Relaxed structures: In2GaN3

One point defect at a time was put into In2GaN3: N vacancy (site 4 of 6); Ga interstitial. The perfect cell has 24 atoms. Its lattice was held, and the atoms relaxed.

A neutral N vacancy (site 4 of 6) in In2GaN3 (Pm), 24-atom cell, relaxed in PBEsol (VASP):
23
Lattice="0 -6.7968 0 5.9264 -3.3984 -0.0185 -0.0261 3.3984 8.365" pbc="T T T"
In 2.94 -5.098 0.03
N 4.854 -8.496 0.681
N 4.916 -5.098 0.745
N 1.964 -6.813 0.827
N 1.964 -3.382 0.827
Ga 1.985 -3.384 2.784
In 4.938 -1.699 2.817
Ga 1.985 -0.014 2.784
In 4.909 -5.098 2.86
N 1.128 -5.098 3.41
N 1.097 -1.699 3.365
N 3.803 -6.807 3.602
N 3.803 -3.389 3.602
Ga 3.976 -3.249 5.526
In 0.962 -1.699 5.501
Ga 3.976 -0.149 5.526
In 1.176 -5.098 5.607
N 5.786 -6.816 6.171
N 5.786 -3.379 6.171
N 3.016 -1.699 6.222
In 2.869 -5.098 8.184
In 5.884 -3.398 8.343
In 5.884 -0.001 8.343

A neutral Ga interstitial in In2GaN3 (Pm), 24-atom cell, relaxed in PBEsol (VASP):
25
Lattice="0 -6.7968 0 5.9264 -3.3984 -0.0185 -0.0261 3.3984 8.365" pbc="T T T"
In 2.699 -1.732 0.336
N 4.849 -8.642 0.441
N 4.86 -5.215 0.649
N 1.958 -3.615 0.828
N 1.811 -6.76 0.944
In 5.021 -1.842 2.669
In 4.906 -5.185 2.769
Ga 1.972 -3.556 2.777
Ga 1.974 -0.097 2.833
N 1.095 -1.835 3.277
N 3.865 -6.964 3.367
N 1.136 -5.226 3.421
N 3.812 -3.459 3.483
Ga 4.091 -6.975 5.284
Ga 3.859 -3.092 5.369
In 1.027 -1.905 5.405
In 1.242 1.459 5.567
N 0.002 -3.711 6.039
N 5.69 -3.623 6.131
N 3.021 -1.534 6.064
Ga 4.336 -5.145 6.638
N 2.702 -4.144 6.678
In 2.886 -1.892 8.2
In -0.022 3.191 8.21
In 0.001 -0.064 8.351
